Relaxed structures: Ga2O3

Films of Ga2O3 with (0001) faces were cut to different thicknesses. Each has the bulk's composition, and bare surfaces. The in-plane lattice was held at the bulk's, and all atoms relaxed.

The (0001) surface of Ga2O3 (R-3c), 13.4 Å film, relaxed in PBEsol (VASP):
30
Lattice="5.0057 0 0 -2.5028 4.335 0 0 0 25.8343" pbc="T T F"
Ga 2.503 1.445 7.23
O 0.725 1.379 7.285
O -1.671 3.017 7.285
O 0.946 4.274 7.285
Ga 0 2.89 8.169
Ga 0 0 8.534
O -0.771 1.547 9.534
O 1.549 2.893 9.534
O -0.777 4.229 9.534
Ga 2.503 1.445 10.409
Ga 0 2.89 10.955
O 3.252 0.126 11.799
O 0.986 1.455 11.799
O 3.27 2.753 11.799
Ga 0 0 12.586
Ga 2.503 1.445 13.248
O -0.75 1.319 14.035
O 1.736 3.027 14.035
O -0.986 4.325 14.035
Ga 0 2.89 14.879
Ga 0 0 15.425
O 0.777 1.551 16.3
O -1.549 2.887 16.3
O 0.771 4.233 16.3
Ga 2.503 1.445 17.301
Ga 0 2.89 17.665
O 1.777 0.066 18.549
O 4.06 1.506 18.549
O 1.671 2.763 18.549
Ga 0 0 18.605
